Relaxed structures: CaIrO3

In CaIrO3, one Ir atom in 6 was replaced by Cr, Sb or Pt. All runs used one cell of 30 atoms, in which the atoms and the lattice relaxed.

CaIrO3 (P6322), relaxed in r2SCAN+rVV10:
{"group": "P6_322", "cell": {"a": 5.463, "c": 5.16}, "sites": [["Ca", "2c", "1/3", "2/3", 0.25], ["Ir", "2b", 0, 0, 0.25], ["O", "6g", 0, 0.2849, 0.5]]}

Cr substituting for Ir in CaIrO3 (P6322), 1 in 6, spin-polarized, relaxed in r2SCAN:
{"group": "R32", "cell": {"a": 9.487, "c": 15.455}, "sites": [["Ca", "9d", 0, 0.333, 0], ["Ca", "9e", 0, 0.6606, 0.5], ["Cr", "3a", 0, 0, 0], ["Ir", "3b", 0, 0, 0.5], ["Ir", "6c", 0, 0, 0.1614], ["Ir", "6c", 0, 0, 0.3364], ["O", "18f", 0.0902, 0.1824, 0.2496], ["O", "18f", 0.0917, 0.9059, 0.9219], ["O", "18f", 0.0956, 0.9031, 0.5814]]}

Cr substituting for Ir in CaIrO3 (P6322), 1 in 6, spin-polarized, relaxed in PBEsol (doubtful):
{"group": "R32", "cell": {"a": 9.411, "c": 15.456}, "sites": [["Ca", "9d", 0, 0.3346, 0], ["Ca", "9e", 0, 0.6606, 0.5], ["Cr", "3a", 0, 0, 0], ["Ir", "3b", 0, 0, 0.5], ["Ir", "6c", 0, 0, 0.1612], ["Ir", "6c", 0, 0, 0.3359], ["O", "18f", 0.0901, 0.9056, 0.9235], ["O", "18f", 0.0907, 0.1839, 0.2493], ["O", "18f", 0.0955, 0.9027, 0.5813]]}

Cr substituting for Ir in CaIrO3 (P6322), 1 in 6, spin-polarized, relaxed in r2SCAN+rVV10:
{"group": "R32", "cell": {"a": 9.437, "c": 15.429}, "sites": [["Ca", "9d", 0, 0.3333, 0], ["Ca", "9e", 0, 0.6605, 0.5], ["Cr", "3a", 0, 0, 0], ["Ir", "3b", 0, 0, 0.5], ["Ir", "6c", 0, 0, 0.1614], ["Ir", "6c", 0, 0, 0.3364], ["O", "18f", 0.0907, 0.1833, 0.2496], ["O", "18f", 0.092, 0.9054, 0.922], ["O", "18f", 0.096, 0.9027, 0.5814]]}

Sb substituting for Ir in CaIrO3 (P6322), 1 in 6, relaxed in r2SCAN:
{"group": "R32", "cell": {"a": 9.442, "c": 15.967}, "sites": [["Ca", "9d", 0, 0.3446, 0], ["Ca", "9e", 0, 0.6582, 0.5], ["Ir", "3b", 0, 0, 0.5], ["Ir", "6c", 0, 0, 0.1706], ["Ir", "6c", 0, 0, 0.3413], ["O", "18f", 0.0838, 0.9013, 0.2565], ["O", "18f", 0.0856, 0.1858, 0.9184], ["O", "18f", 0.0954, 0.1931, 0.5787], ["Sb", "3a", 0, 0, 0]]}

Sb substituting for Ir in CaIrO3 (P6322), 1 in 6, relaxed in PBEsol:
{"group": "R32", "cell": {"a": 9.38, "c": 15.984}, "sites": [["Ca", "9d", 0, 0.3455, 0], ["Ca", "9e", 0, 0.6585, 0.5], ["Ir", "3b", 0, 0, 0.5], ["Ir", "6c", 0, 0, 0.1709], ["Ir", "6c", 0, 0, 0.3411], ["O", "18f", 0.0834, 0.9006, 0.2565], ["O", "18f", 0.0843, 0.1863, 0.9168], ["O", "18f", 0.0954, 0.1933, 0.5788], ["Sb", "3a", 0, 0, 0]]}

Sb substituting for Ir in CaIrO3 (P6322), 1 in 6, relaxed in r2SCAN+rVV10:
{"group": "R32", "cell": {"a": 9.388, "c": 15.943}, "sites": [["Ca", "9d", 0, 0.3447, 0], ["Ca", "9e", 0, 0.6582, 0.5], ["Ir", "3b", 0, 0, 0.5], ["Ir", "6c", 0, 0, 0.1706], ["Ir", "6c", 0, 0, 0.3413], ["O", "18f", 0.0836, 0.9004, 0.2565], ["O", "18f", 0.0857, 0.1866, 0.9183], ["O", "18f", 0.0957, 0.1941, 0.5787], ["Sb", "3a", 0, 0, 0]]}

Pt substituting for Ir in CaIrO3 (P6322), 1 in 6, relaxed in r2SCAN:
{"group": "R32", "cell": {"a": 9.502, "c": 15.599}, "sites": [["Ca", "9d", 0, 0.329, 0], ["Ca", "9e", 0, 0.6708, 0.5], ["Ir", "3b", 0, 0, 0.5], ["Ir", "6c", 0, 0, 0.1739], ["Ir", "6c", 0, 0, 0.3312], ["O", "18f", 0.0909, 0.1836, 0.9122], ["O", "18f", 0.0929, 0.1868, 0.5856], ["O", "18f", 0.0971, 0.901, 0.2526], ["Pt", "3a", 0, 0, 0]]}

Pt substituting for Ir in CaIrO3 (P6322), 1 in 6, relaxed in PBEsol:
{"group": "R32", "cell": {"a": 9.443, "c": 15.592}, "sites": [["Ca", "9d", 0, 0.3294, 0], ["Ca", "9e", 0, 0.6706, 0.5], ["Ir", "3b", 0, 0, 0.5], ["Ir", "6c", 0, 0, 0.1736], ["Ir", "6c", 0, 0, 0.3317], ["O", "18f", 0.0907, 0.184, 0.912], ["O", "18f", 0.0931, 0.1874, 0.5852], ["O", "18f", 0.0969, 0.9007, 0.2528], ["Pt", "3a", 0, 0, 0]]}

Pt substituting for Ir in CaIrO3 (P6322), 1 in 6, relaxed in r2SCAN+rVV10:
{"group": "R32", "cell": {"a": 9.45, "c": 15.576}, "sites": [["Ca", "9d", 0, 0.3287, 0], ["Ca", "9e", 0, 0.6707, 0.5], ["Ir", "3b", 0, 0, 0.5], ["Ir", "6c", 0, 0, 0.1739], ["Ir", "6c", 0, 0, 0.3313], ["O", "18f", 0.0912, 0.1844, 0.9122], ["O", "18f", 0.0934, 0.1877, 0.5855], ["O", "18f", 0.0975, 0.9005, 0.2527], ["Pt", "3a", 0, 0, 0]]}
